Mn2SiGeAs4 (P3m1)

Mn2SiGeAs4 was derived from MnSiAs2 (P3m1; itself made from GaN by substitution) by making a 1 + 1 superlattice of Si and Ge (0001) planes (on the ordered crystal's own axes).

PBE: plane-wave DFT (GPAW), gave the structure
PET-OMat-S: machine-learned potential, relaxed for itself
rSCAN: meta-GGA DFT (VASP), at the PBE geometry

Computing times, on virtual CPUs of a shared server
Method | k-points | One run
PBE (GPAW) | 11×11×3 | 1.7 min on 6 CPUs
rSCAN (VASP) | 11×11×3 | not given
PET-OMat-S | n/a | under 1 s on 1 CPU
One run is the wall time to compute the 8-atom cell from scratch, at fixed geometry with those k-points, plus any analysis of its bands, orbitals and charges, which differs between methods.

The density of states is a broadened average over interpolated bands, and can be 20% or more from the value at the Fermi level itself. The formation energy's elemental references include antiferromagnetic fcc Mn. The spins were started parallel, and another order may lie lower.

The crystal is trigonal (P3m1). Its primitive cell in POSCAR format:
Mn2SiGeAs4
1.0
3.8492 0 0
-1.9246 3.3335 0
0 0 14.0187
Ge Si Mn As
1 1 2 4
Direct
0.6667 0.3333 0.008
0.6667 0.3333 0.5093
0 0 0.2563
0 0 0.7506
0 0 0.4335
0 0 0.9253
0.6667 0.3333 0.1878
0.6667 0.3333 0.6793

At 0 K, PET-OMat-S finds a vibration that is very soft or unstable. In PBE it is unstable against its elements.

Property | Method and value
Formation energy (eV/atom) | PBE gives 0.083, PET-OMat-S gives 0.101
Spin moment per atom (μB) | PBE gives 0.90, rSCAN gives 1.02
Volume per atom (Å³) | PBE gives 22.48, PET-OMat-S gives 23.34
Bulk modulus (GPa) | PET-OMat-S gives 42
Density of states within 0.4 eV of E_F (states/eV per atom) | PBE gives 0.48, rSCAN gives 0.34

It has no band gap in PBE, and the states at the Fermi level are mainly Mn d.